Computed properties of Co4Ni2Al3In3 (I4/mmm)

This crystal was built from Co2NiAl3 (P4/mmm) by replacing 50% of the Al by In in an ordered pattern.

Method
The DFT code relaxed the cell in r2SCAN, with the DFT code's soft PAW datasets, plane waves to 500 eV, Gaussian smearing of 0.1 eV. A copy was also relaxed with the hybrid HSE06 and PBEsol.

Computing times, on virtual CPUs of a shared AMD EPYC server
Method | k-points | One run
r2SCAN | 7×7×7 | 2.7 min on 1 CPU
PBEsol | 7×7×7 | 91 s on 1 CPU
r2SCAN (second run) | 7×7×7 | 79 s on 1 CPU
HSE06 | 7×7×7 | 75 s on 16 CPUs
HISS | 7×7×7 | 96 s on 16 CPUs
One run is the wall time to compute the 12-atom cell from scratch, at fixed geometry with those k-points, plus any analysis of its bands, orbitals and charges, which differs between methods.

r2SCAN tends to overstate a metal's moments. HSE06 tends to make a metal's bands too wide and its moments too large, so a GGA is often nearer to measurement. Bulk Co4Ni2Al3In3 was computed with parallel spins. At its relaxed geometry under PBEsol, one antiparallel start ends within 15 meV per magnetic atom, so the true order is left open. That test may not hold for r2SCAN, which finds much larger moments.

Structure
The crystal is tetragonal (I4/mmm). Its primitive cell in extended XYZ format, in Å:
12
Lattice="-3.0082 3.0082 0 -3.0082 -3.0082 0 3.0082 0 8.8844" pbc="T T T"
In -1.504 -1.504 4.442
In -1.504 1.504 1.482
In -1.504 1.504 7.402
Al -1.504 1.504 4.442
Al -1.504 -1.504 1.531
Al -1.504 -1.504 7.353
Co 0 0 2.951
Co -3.008 0 2.951
Co 0 0 5.934
Co -3.008 0 5.934
Ni 0 0 0
Ni -3.008 0 0

Properties
Formation energy (eV/atom): r2SCAN gives −0.172, PBEsol gives −0.221
Spin moment per atom (μB): r2SCAN gives 0.26, HSE06 gives 0.47, PBEsol gives 0.15
Volume per atom (Å³): r2SCAN gives 13.40, PBEsol gives 13.15
Bulk modulus (GPa): PBEsol gives 163

It has no band gap in r2SCAN. It has none in HSE06 or HISS either.

Stability
At 0 K, r2SCAN finds no imaginary vibration at the zone centre. Its r2SCAN energy of mixing from Co2NiAl3 and Co2NiIn3 in the P4/mmm structure is +80 meV/atom.